Tetragonal Sc2Pt10SiGe from first principles

Sc2Pt10SiGe was modelled from ScPt5Si (P4/mmm) by replacing 50% of the Si by Ge in an ordered pattern.

Method
Structure relaxed by r2SCAN in our DFT code. Also run on that structure: the hybrid HSE06 (our DFT code). Relaxed separately: PBEsol (our DFT code) and the machine-learned potential PET-OMat-S.

Computing times, on virtual CPUs of a shared AMD EPYC server
Method | k-points | One run
r2SCAN (our DFT code) | 6×6×6 | 1.7 min on 1 CPU
r2SCAN (VASP) | 6×6×6 | not given
PBEsol (our DFT code) | 6×6×6 | 50 s on 1 CPU
OFR2 (VASP) | 6×6×6 | not given
r2SCAN+rVV10 (our DFT code) | 6×6×6 | 64 s on 1 CPU
HSE06 (our DFT code) | 6×6×6 | 59 s on 12 CPUs
PET-OMat-S | n/a | under 1 s on 1 CPU
One run is the wall time to compute the 14-atom cell from scratch, at fixed geometry with those k-points, plus any analysis of its bands, orbitals and charges, which differs between methods.

HSE06 tends to make a metal's bands too wide and its moments too large, so a GGA is often nearer to measurement. The density of states is a broadened average over interpolated bands, and can be 20% or more from the value at the Fermi level itself.

Structure
data_Sc2Pt10SiGe
_symmetry_space_group_name_H-M 'I4/mmm'
_symmetry_Int_Tables_number 139
_cell_length_a 5.612
_cell_length_b 5.612
_cell_length_c 14.115
_cell_angle_alpha 90
_cell_angle_beta 90
_cell_angle_gamma 90
loop_
_atom_site_label
_atom_site_fract_x
_atom_site_fract_y
_atom_site_fract_z
Ge1 0 0 0.5
Si1 0 0 0
Sc1 0 0.5 0.25
Pt1 0 0 0.2506
Pt2 0.2475 0.2475 0.1064

Stability
At 0 K, PBEsol finds no imaginary vibration at the zone centre. Its r2SCAN energy of mixing from ScPt5Si and ScPt5Ge in the P4/mmm structure is +4 meV/atom.

Properties
Property | r2SCAN | HSE06 | PBEsol | PET-OMat-S
Formation energy (eV/atom) | −0.948 | n/a | −0.893 | −0.864
Volume per atom (Å³) | 15.87 | n/a | 15.63 | 16.24
Bulk modulus (GPa) | n/a | n/a | 224 | 194
Density of states within 0.4 eV of E_F (states/eV per atom) | 0.35 | 0.26 | 0.38 | n/a
Shear modulus (GPa) | n/a | n/a | 94 | 77
Debye temperature from elasticity (K) | n/a | n/a | 321 | 291

It has no band gap in r2SCAN, and the states at the Fermi level are mainly Pt d. It has none in HSE06 either.